RhCuAg2 (Cmmm)

RhCuAg2 was modelled from CoCu3 (Cmmm; itself made from Cu by substitution) by replacing Co by Rh, then replacing 66.7% of the Cu by Ag in an ordered pattern.

PBEsol: plane-wave DFT (VASP), gave the structure
PET-OMat-S: machine-learned potential, relaxed for itself

Computing times, on virtual CPUs of a shared server
Method | k-points | One run
PBEsol (VASP) | 9×9×14 | 1.8 min on 1 CPU
revTPSS (VASP) | 9×9×14 | 7.2 min on 2 CPUs
PET-OMat-S | n/a | under 1 s on 1 CPU
One run is the wall time to compute the 4-atom cell from scratch, at fixed geometry with those k-points, plus any analysis of its bands, orbitals and charges, which differs between methods.

The density of states is a broadened average over interpolated bands, and can be 20% or more from the value at the Fermi level itself. The k-mesh alone can make changes of about 3% in the density of states, so its trend here is hardly resolved.

The crystal is orthorhombic (Cmmm). Its primitive cell in extended XYZ format, in Å:
4
Lattice="-4.7863 0.0947 0 1.5709 -4.5222 0 0 0 2.7092" pbc="T T T"
Rh -1.608 -2.214 1.355
Ag 0.785 -2.261 0
Ag -2.393 0.047 0
Cu 0 0 1.355

At 0 K, PBEsol finds no imaginary vibration at the zone centre. In PBEsol it is unstable against its elements.

Formation energy (eV/atom): PBEsol gives 0.201, PET-OMat-S gives 0.198
Volume per atom (Å³): PBEsol gives 14.56, PET-OMat-S gives 15.38
Bulk modulus (GPa): PET-OMat-S gives 128
Density of states within 0.4 eV of E_F (states/eV per atom): PBEsol gives 0.66
Shear modulus (GPa): PET-OMat-S gives 42
Debye temperature from elasticity (K): PET-OMat-S gives 272

It has no band gap in PBEsol, and the states at the Fermi level are mainly Rh d. Local-orbital PBEsol in the program SIESTA disagrees on the bulk modulus, giving 165 GPa.